Relaxed structures: IrCo2Ni

In IrCo2Ni, every Ir atom was replaced by Ru, Rh or Pd. Each began in the structure of IrCo2Ni, and the atoms and the lattice relaxed within its symmetry.

RuCo2Ni (P4/mmm), spin-polarized, not the ground state, relaxed in PBEsol (VASP):
{"group": "P4/mmm", "cell": {"a": 2.528, "c": 6.937}, "sites": [["Co", "2g", 0, 0, 0.2413], ["Ni", "1c", 0.5, 0.5, 0], ["Ru", "1d", 0.5, 0.5, 0.5]]}
